Relaxed structures: MgCd2HgSe4

Biaxial strain was applied to MgCd2HgSe4 in the (001) plane. Positive strain is tensile. The atoms and the rest of the lattice relaxed, so that the only stress is the imposed one.

MgCd2HgSe4 (I-42m), relaxed in OFR2 (VASP):
{"group": "I-42m", "cell": {"a": 6.047, "c": 12.152}, "sites": [["Cd", "4d", 0, 0.5, 0.25], ["Hg", "2b", 0, 0, 0.5], ["Mg", "2a", 0, 0, 0], ["Se", "8i", 0.2418, 0.2418, 0.8768]]}

MgCd2HgSe4 (I-42m), -2.4% biaxial strain in the (001) plane, relaxed in HSE06 (our DFT code):
{"group": "I-42m", "cell": {"a": 5.949, "c": 12.629}, "sites": [["Cd", "4d", 0, 0.5, 0.25], ["Hg", "2b", 0, 0, 0.5], ["Mg", "2a", 0, 0, 0], ["Se", "8i", 0.2428, 0.2428, 0.8769]]}

MgCd2HgSe4 (I-42m), -2.4% biaxial strain in the (001) plane, relaxed in PBEsol (our DFT code):
{"group": "I-42m", "cell": {"a": 5.901, "c": 12.564}, "sites": [["Cd", "4d", 0, 0.5, 0.25], ["Hg", "2b", 0, 0, 0.5], ["Mg", "2a", 0, 0, 0], ["Se", "8i", 0.2435, 0.2435, 0.8761]]}

MgCd2HgSe4 (I-42m), -2.4% biaxial strain in the (001) plane, relaxed in r2SCAN (our DFT code):
{"group": "I-42m", "cell": {"a": 5.943, "c": 12.633}, "sites": [["Cd", "4d", 0, 0.5, 0.25], ["Hg", "2b", 0, 0, 0.5], ["Mg", "2a", 0, 0, 0], ["Se", "8i", 0.242, 0.242, 0.8767]]}

MgCd2HgSe4 (I-42m), -2.4% biaxial strain in the (001) plane, relaxed in OFR2 (VASP):
{"group": "I-42m", "cell": {"a": 5.902, "c": 12.562}, "sites": [["Cd", "4d", 0, 0.5, 0.25], ["Hg", "2b", 0, 0, 0.5], ["Mg", "2a", 0, 0, 0], ["Se", "8i", 0.2414, 0.2414, 0.8767]]}

MgCd2HgSe4 (I-42m), -2.4% biaxial strain in the (001) plane, relaxed in LDA (CP2K):
{"group": "I-42m", "cell": {"a": 5.869, "c": 12.474}, "sites": [["Cd", "4d", 0, 0.5, 0.25], ["Hg", "2b", 0, 0, 0.5], ["Mg", "2a", 0, 0, 0], ["Se", "8i", 0.2445, 0.2445, 0.8759]]}

MgCd2HgSe4 (I-42m), -1.2% biaxial strain in the (001) plane, relaxed in HSE06 (our DFT code):
{"group": "I-42m", "cell": {"a": 6.022, "c": 12.434}, "sites": [["Cd", "4d", 0, 0.5, 0.25], ["Hg", "2b", 0, 0, 0.5], ["Mg", "2a", 0, 0, 0], ["Se", "8i", 0.243, 0.243, 0.8769]]}

MgCd2HgSe4 (I-42m), -1.2% biaxial strain in the (001) plane, relaxed in PBEsol (our DFT code):
{"group": "I-42m", "cell": {"a": 5.973, "c": 12.363}, "sites": [["Cd", "4d", 0, 0.5, 0.25], ["Hg", "2b", 0, 0, 0.5], ["Mg", "2a", 0, 0, 0], ["Se", "8i", 0.2437, 0.2437, 0.8761]]}

MgCd2HgSe4 (I-42m), -1.2% biaxial strain in the (001) plane, relaxed in r2SCAN (our DFT code):
{"group": "I-42m", "cell": {"a": 6.016, "c": 12.432}, "sites": [["Cd", "4d", 0, 0.5, 0.25], ["Hg", "2b", 0, 0, 0.5], ["Mg", "2a", 0, 0, 0], ["Se", "8i", 0.2422, 0.2422, 0.8767]]}

MgCd2HgSe4 (I-42m), -1.2% biaxial strain in the (001) plane, relaxed in OFR2 (VASP):
{"group": "I-42m", "cell": {"a": 5.975, "c": 12.359}, "sites": [["Cd", "4d", 0, 0.5, 0.25], ["Hg", "2b", 0, 0, 0.5], ["Mg", "2a", 0, 0, 0], ["Se", "8i", 0.2416, 0.2416, 0.8767]]}

MgCd2HgSe4 (I-42m), -1.2% biaxial strain in the (001) plane, relaxed in LDA (CP2K):
{"group": "I-42m", "cell": {"a": 5.941, "c": 12.273}, "sites": [["Cd", "4d", 0, 0.5, 0.25], ["Hg", "2b", 0, 0, 0.5], ["Mg", "2a", 0, 0, 0], ["Se", "8i", 0.2447, 0.2447, 0.8759]]}

MgCd2HgSe4 (I-42m), +1.2% biaxial strain in the (001) plane, relaxed in HSE06 (our DFT code):
{"group": "I-42m", "cell": {"a": 6.169, "c": 12.031}, "sites": [["Cd", "4d", 0, 0.5, 0.25], ["Hg", "2b", 0, 0, 0.5], ["Mg", "2a", 0, 0, 0], ["Se", "8i", 0.2434, 0.2434, 0.877]]}

MgCd2HgSe4 (I-42m), +1.2% biaxial strain in the (001) plane, relaxed in PBEsol (our DFT code):
{"group": "I-42m", "cell": {"a": 6.118, "c": 11.944}, "sites": [["Cd", "4d", 0, 0.5, 0.25], ["Hg", "2b", 0, 0, 0.5], ["Mg", "2a", 0, 0, 0], ["Se", "8i", 0.2442, 0.2442, 0.8762]]}

MgCd2HgSe4 (I-42m), +1.2% biaxial strain in the (001) plane, relaxed in r2SCAN (our DFT code):
{"group": "I-42m", "cell": {"a": 6.162, "c": 12.012}, "sites": [["Cd", "4d", 0, 0.5, 0.25], ["Hg", "2b", 0, 0, 0.5], ["Mg", "2a", 0, 0, 0], ["Se", "8i", 0.2425, 0.2425, 0.8768]]}

MgCd2HgSe4 (I-42m), +1.2% biaxial strain in the (001) plane, relaxed in OFR2 (VASP):
{"group": "I-42m", "cell": {"a": 6.12, "c": 11.937}, "sites": [["Cd", "4d", 0, 0.5, 0.25], ["Hg", "2b", 0, 0, 0.5], ["Mg", "2a", 0, 0, 0], ["Se", "8i", 0.2421, 0.2421, 0.8768]]}

MgCd2HgSe4 (I-42m), +1.2% biaxial strain in the (001) plane, relaxed in LDA (CP2K):
{"group": "I-42m", "cell": {"a": 6.086, "c": 11.856}, "sites": [["Cd", "4d", 0, 0.5, 0.25], ["Hg", "2b", 0, 0, 0.5], ["Mg", "2a", 0, 0, 0], ["Se", "8i", 0.2452, 0.2452, 0.876]]}

MgCd2HgSe4 (I-42m), +2.4% biaxial strain in the (001) plane, relaxed in HSE06 (our DFT code):
{"group": "I-42m", "cell": {"a": 6.242, "c": 11.821}, "sites": [["Cd", "4d", 0, 0.5, 0.25], ["Hg", "2b", 0, 0, 0.5], ["Mg", "2a", 0, 0, 0], ["Se", "8i", 0.2436, 0.2436, 0.877]]}

MgCd2HgSe4 (I-42m), +2.4% biaxial strain in the (001) plane, relaxed in PBEsol (our DFT code):
{"group": "I-42m", "cell": {"a": 6.191, "c": 11.726}, "sites": [["Cd", "4d", 0, 0.5, 0.25], ["Hg", "2b", 0, 0, 0.5], ["Mg", "2a", 0, 0, 0], ["Se", "8i", 0.2444, 0.2444, 0.8762]]}

MgCd2HgSe4 (I-42m), +2.4% biaxial strain in the (001) plane, relaxed in r2SCAN (our DFT code):
{"group": "I-42m", "cell": {"a": 6.235, "c": 11.792}, "sites": [["Cd", "4d", 0, 0.5, 0.25], ["Hg", "2b", 0, 0, 0.5], ["Mg", "2a", 0, 0, 0], ["Se", "8i", 0.2427, 0.2427, 0.8768]]}

MgCd2HgSe4 (I-42m), +2.4% biaxial strain in the (001) plane, relaxed in LDA (VASP):
{"group": "I-42m", "cell": {"a": 6.134, "c": 11.616}, "sites": [["Cd", "4d", 0, 0.5, 0.25], ["Hg", "2b", 0, 0, 0.5], ["Mg", "2a", 0, 0, 0], ["Se", "8i", 0.2439, 0.2439, 0.8762]]}

MgCd2HgSe4 (I-42m), +2.4% biaxial strain in the (001) plane, relaxed in OFR2 (VASP):
{"group": "I-42m", "cell": {"a": 6.192, "c": 11.712}, "sites": [["Cd", "4d", 0, 0.5, 0.25], ["Hg", "2b", 0, 0, 0.5], ["Mg", "2a", 0, 0, 0], ["Se", "8i", 0.2423, 0.2423, 0.8769]]}

MgCd2HgSe4 (I-42m), +2.4% biaxial strain in the (001) plane, other dimensions held, relaxed in HSE06 (our DFT code):
{"group": "I-42m", "cell": {"a": 6.242, "c": 12.235}, "sites": [["Cd", "4d", 0, 0.5, 0.25], ["Hg", "2b", 0, 0, 0.5], ["Mg", "2a", 0, 0, 0], ["Se", "8i", 0.2438, 0.2438, 0.8768]]}

MgCd2HgSe4 (I-42m), +2.4% biaxial strain in the (001) plane, other dimensions held, relaxed in PBEsol (our DFT code):
{"group": "I-42m", "cell": {"a": 6.191, "c": 12.156}, "sites": [["Cd", "4d", 0, 0.5, 0.25], ["Hg", "2b", 0, 0, 0.5], ["Mg", "2a", 0, 0, 0], ["Se", "8i", 0.2448, 0.2448, 0.8759]]}

MgCd2HgSe4 (I-42m), +2.4% biaxial strain in the (001) plane, other dimensions held, relaxed in r2SCAN (our DFT code):
{"group": "I-42m", "cell": {"a": 6.235, "c": 12.227}, "sites": [["Cd", "4d", 0, 0.5, 0.25], ["Hg", "2b", 0, 0, 0.5], ["Mg", "2a", 0, 0, 0], ["Se", "8i", 0.2429, 0.2429, 0.8765]]}

MgCd2HgSe4 (I-42m), +2.4% biaxial strain in the (001) plane, other dimensions held, relaxed in OFR2 (VASP):
{"group": "I-42m", "cell": {"a": 6.192, "c": 12.152}, "sites": [["Cd", "4d", 0, 0.5, 0.25], ["Hg", "2b", 0, 0, 0.5], ["Mg", "2a", 0, 0, 0], ["Se", "8i", 0.2425, 0.2425, 0.8766]]}

MgCd2HgSe4 (I-42m), +2.4% biaxial strain in the (001) plane, other dimensions held, relaxed in LDA (CP2K):
{"group": "I-42m", "cell": {"a": 6.158, "c": 12.07}, "sites": [["Cd", "4d", 0, 0.5, 0.25], ["Hg", "2b", 0, 0, 0.5], ["Mg", "2a", 0, 0, 0], ["Se", "8i", 0.2459, 0.2459, 0.8758]]}
